Relaxed structures: WMoS2Se2

In WMoS2Se2, every W atom was replaced by Nb or Re. Each began in the structure of WMoS2Se2, and the atoms and the lattice relaxed within its symmetry.

NbMoS2Se2 (Pm), relaxed in PBE+D3(BJ) (GPAW):
{"group": "Pm", "cell": {"a": 5.693, "b": 3.286, "c": 12.231, "beta": 90.5}, "sites": [["Mo", "1a", 0.6747, 0, 0.2462], ["Mo", "1b", 0.8246, 0.5, 0.7488], ["Nb", "1a", 0.3281, 0, 0.748], ["Nb", "1b", 0.1724, 0.5, 0.2453], ["S", "1a", 0.3429, 0, 0.1217], ["S", "1a", 0.6625, 0, 0.6251], ["S", "1b", 0.8318, 0.5, 0.1211], ["S", "1b", 0.838, 0.5, 0.3714], ["Se", "1a", 0.3476, 0, 0.3865], ["Se", "1a", 0.6665, 0, 0.8888], ["Se", "1b", 0.1517, 0.5, 0.6091], ["Se", "1b", 0.159, 0.5, 0.888]]}

ReMoS2Se2 (Pm), relaxed in PBE+D3(BJ) (GPAW):
{"group": "Pm", "cell": {"a": 5.576, "b": 3.165, "c": 12.374, "beta": 90.21}, "sites": [["Mo", "1a", 0.6932, 0, 0.2471], ["Mo", "1b", 0.8071, 0.5, 0.7475], ["Re", "1a", 0.3533, 0, 0.7473], ["Re", "1b", 0.1464, 0.5, 0.2468], ["S", "1a", 0.337, 0, 0.1295], ["S", "1a", 0.6617, 0, 0.6173], ["S", "1b", 0.8362, 0.5, 0.116], ["S", "1b", 0.8387, 0.5, 0.3783], ["Se", "1a", 0.3417, 0, 0.3814], ["Se", "1a", 0.6642, 0, 0.8935], ["Se", "1b", 0.1588, 0.5, 0.615], ["Se", "1b", 0.1616, 0.5, 0.8804]]}
